Relaxed structures: La2Te2S

Biaxial strain was applied to La2Te2S in the (0001) plane. Positive strain is tensile. The atoms and the rest of the lattice relaxed, so that the only stress is the imposed one.

La2Te2S (R-3m), relaxed in r2SCAN+D4 (VASP):
{"group": "R-3m", "cell": {"a": 4.494, "c": 30.777}, "sites": [["La", "6c", 0, 0, 0.3906], ["S", "3a", 0, 0, 0], ["Te", "6c", 0, 0, 0.2215]]}

La2Te2S (R-3m), -3% biaxial strain in the (0001) plane, relaxed in HSE06+D3 (VASP):
{"group": "R-3m", "cell": {"a": 4.336, "c": 31.555}, "sites": [["La", "6c", 0, 0, 0.3911], ["S", "3a", 0, 0, 0], ["Te", "6c", 0, 0, 0.2196]]}

La2Te2S (R-3m), -3% biaxial strain in the (0001) plane, relaxed in rev-vdW-DF2 (VASP):
{"group": "R-3m", "cell": {"a": 4.323, "c": 31.045}, "sites": [["La", "6c", 0, 0, 0.3913], ["S", "3a", 0, 0, 0], ["Te", "6c", 0, 0, 0.2173]]}

La2Te2S (R-3m), -3% biaxial strain in the (0001) plane, relaxed in r2SCAN+D3(BJ) (VASP):
{"group": "R-3m", "cell": {"a": 4.347, "c": 31.277}, "sites": [["La", "6c", 0, 0, 0.3913], ["S", "3a", 0, 0, 0], ["Te", "6c", 0, 0, 0.2187]]}

La2Te2S (R-3m), -3% biaxial strain in the (0001) plane, relaxed in r2SCAN+D4 (VASP):
{"group": "R-3m", "cell": {"a": 4.359, "c": 31.49}, "sites": [["La", "6c", 0, 0, 0.391], ["S", "3a", 0, 0, 0], ["Te", "6c", 0, 0, 0.2196]]}

La2Te2S (R-3m), -1.5% biaxial strain in the (0001) plane, relaxed in HSE06+D3 (VASP):
{"group": "R-3m", "cell": {"a": 4.403, "c": 31.282}, "sites": [["La", "6c", 0, 0, 0.3907], ["S", "3a", 0, 0, 0], ["Te", "6c", 0, 0, 0.2208]]}

La2Te2S (R-3m), -1.5% biaxial strain in the (0001) plane, relaxed in rev-vdW-DF2 (VASP):
{"group": "R-3m", "cell": {"a": 4.39, "c": 30.703}, "sites": [["La", "6c", 0, 0, 0.391], ["S", "3a", 0, 0, 0], ["Te", "6c", 0, 0, 0.2184]]}

La2Te2S (R-3m), -1.5% biaxial strain in the (0001) plane, relaxed in r2SCAN+D3(BJ) (VASP):
{"group": "R-3m", "cell": {"a": 4.414, "c": 30.921}, "sites": [["La", "6c", 0, 0, 0.3911], ["S", "3a", 0, 0, 0], ["Te", "6c", 0, 0, 0.2197]]}

La2Te2S (R-3m), -1.5% biaxial strain in the (0001) plane, relaxed in r2SCAN+D4 (VASP):
{"group": "R-3m", "cell": {"a": 4.427, "c": 31.15}, "sites": [["La", "6c", 0, 0, 0.3908], ["S", "3a", 0, 0, 0], ["Te", "6c", 0, 0, 0.2205]]}

La2Te2S (R-3m), +1.5% biaxial strain in the (0001) plane, relaxed in HSE06+D3 (VASP):
{"group": "R-3m", "cell": {"a": 4.537, "c": 30.581}, "sites": [["La", "6c", 0, 0, 0.3902], ["S", "3a", 0, 0, 0], ["Te", "6c", 0, 0, 0.223]]}

La2Te2S (R-3m), +1.5% biaxial strain in the (0001) plane, relaxed in rev-vdW-DF2 (VASP):
{"group": "R-3m", "cell": {"a": 4.524, "c": 29.874}, "sites": [["La", "6c", 0, 0, 0.3904], ["S", "3a", 0, 0, 0], ["Te", "6c", 0, 0, 0.2203]]}

La2Te2S (R-3m), +1.5% biaxial strain in the (0001) plane, relaxed in r2SCAN+D3(BJ) (VASP):
{"group": "R-3m", "cell": {"a": 4.549, "c": 30.138}, "sites": [["La", "6c", 0, 0, 0.3906], ["S", "3a", 0, 0, 0], ["Te", "6c", 0, 0, 0.2217]]}

La2Te2S (R-3m), +1.5% biaxial strain in the (0001) plane, relaxed in r2SCAN+D4 (VASP):
{"group": "R-3m", "cell": {"a": 4.561, "c": 30.371}, "sites": [["La", "6c", 0, 0, 0.3903], ["S", "3a", 0, 0, 0], ["Te", "6c", 0, 0, 0.2225]]}

La2Te2S (R-3m), +3% biaxial strain in the (0001) plane, relaxed in HSE06+D3 (VASP):
{"group": "R-3m", "cell": {"a": 4.604, "c": 30.211}, "sites": [["La", "6c", 0, 0, 0.3899], ["S", "3a", 0, 0, 0], ["Te", "6c", 0, 0, 0.2242]]}

La2Te2S (R-3m), +3% biaxial strain in the (0001) plane, relaxed in rev-vdW-DF2 (VASP):
{"group": "R-3m", "cell": {"a": 4.591, "c": 29.414}, "sites": [["La", "6c", 0, 0, 0.39], ["S", "3a", 0, 0, 0], ["Te", "6c", 0, 0, 0.2214]]}

La2Te2S (R-3m), +3% biaxial strain in the (0001) plane, relaxed in r2SCAN+D3(BJ) (VASP):
{"group": "R-3m", "cell": {"a": 4.616, "c": 29.684}, "sites": [["La", "6c", 0, 0, 0.3903], ["S", "3a", 0, 0, 0], ["Te", "6c", 0, 0, 0.2227]]}

La2Te2S (R-3m), +3% biaxial strain in the (0001) plane, relaxed in r2SCAN+D4 (VASP):
{"group": "R-3m", "cell": {"a": 4.629, "c": 29.927}, "sites": [["La", "6c", 0, 0, 0.39], ["S", "3a", 0, 0, 0], ["Te", "6c", 0, 0, 0.2236]]}

La2Te2S (R-3m), +3% biaxial strain in the (0001) plane, other dimensions held, relaxed in HSE06+D3 (VASP):
{"group": "R-3m", "cell": {"a": 4.604, "c": 30.957}, "sites": [["La", "6c", 0, 0, 0.389], ["S", "3a", 0, 0, 0], ["Te", "6c", 0, 0, 0.2261]]}

La2Te2S (R-3m), +3% biaxial strain in the (0001) plane, other dimensions held, relaxed in rev-vdW-DF2 (VASP):
{"group": "R-3m", "cell": {"a": 4.591, "c": 30.298}, "sites": [["La", "6c", 0, 0, 0.3894], ["S", "3a", 0, 0, 0], ["Te", "6c", 0, 0, 0.2233]]}

La2Te2S (R-3m), +3% biaxial strain in the (0001) plane, other dimensions held, relaxed in r2SCAN+D3(BJ) (VASP):
{"group": "R-3m", "cell": {"a": 4.616, "c": 30.546}, "sites": [["La", "6c", 0, 0, 0.3895], ["S", "3a", 0, 0, 0], ["Te", "6c", 0, 0, 0.2246]]}

La2Te2S (R-3m), +3% biaxial strain in the (0001) plane, other dimensions held, relaxed in r2SCAN+D4 (VASP):
{"group": "R-3m", "cell": {"a": 4.629, "c": 30.788}, "sites": [["La", "6c", 0, 0, 0.3891], ["S", "3a", 0, 0, 0], ["Te", "6c", 0, 0, 0.2258]]}
